Orthorhombic Ge2SnTiO6 from first principles

This crystal was modelled from Pb2ZrTiO6 (Pmm2; itself made from PbTiO3 by substitution) by replacing Zr by Sn, then replacing Pb by Ge.

VASP relaxed the cell in PBE, with PBE PAW potentials (O, Ti_sv, Ge_d, Sn_d), a 520 eV cutoff, Gaussian smearing of 0.02 eV. That geometry also served for the hybrid HSEsol (VASP). A copy was also relaxed with the machine-learned potential SevenNet-l3i5.

Computing times, on virtual CPUs of a shared server
Method | k-points | One run
PBE (VASP) | 8×4×6 | 2.9 min on 2 CPUs
r2SCAN (VASP) | 8×4×6 | 4.2 min on 4 CPUs
HSEsol (VASP) | 4×2×3 | 4.6 min on 6 CPUs
SevenNet-l3i5 | n/a | under 1 s on 1 CPU
One run is the wall time to compute the 10-atom cell from scratch, at fixed geometry with those k-points, plus any analysis of its bands, orbitals and charges, which differs between methods.

A machine-learned potential finds that this structure, once disturbed, distorts and gains at least 90 meV per atom. The HSEsol k-mesh misses a band edge, which was reached by a step of 0.25 eV along the PBE bands.

data_Ge2SnTiO6
_symmetry_space_group_name_H-M 'Pmm2'
_symmetry_Int_Tables_number 25
_cell_length_a 3.776
_cell_length_b 7.553
_cell_length_c 4.881
_cell_angle_alpha 90
_cell_angle_beta 90
_cell_angle_gamma 90
loop_
_atom_site_label
_atom_site_fract_x
_atom_site_fract_y
_atom_site_fract_z
O1 0.5 0.2519 0.547
O2 0 0 0.5468
O3 0.5 0 0.9823
O4 0 0.5 0.5508
O5 0.5 0.5 0.0633
Ti1 0.5 0.5 0.4113
Sn1 0.5 0 0.3765
Ge1 0 0.2473 0.7973

Ti has 5 O at 1.70 to 2.01 Å; Sn has 5 O at 1.92 to 2.08 Å; Ge has 4 O at 2.23 to 2.26 Å.

Method | Band gap (eV) | Formation energy (eV/atom) | Volume per atom (Å³) | Highest TO phonon at Γ (cm⁻¹)
PBE | 1.72 | −1.683 | 13.92 | 847
HSEsol | 2.70 | n/a | n/a | n/a
SevenNet-l3i5 | n/a | −1.677 | 14.23 | 877

In PBE the gap is indirect; the valence edge is mainly O p and Ge s.

At 0 K, PBE finds it unstable, with imaginary vibration at the zone centre (down to 139i cm⁻¹).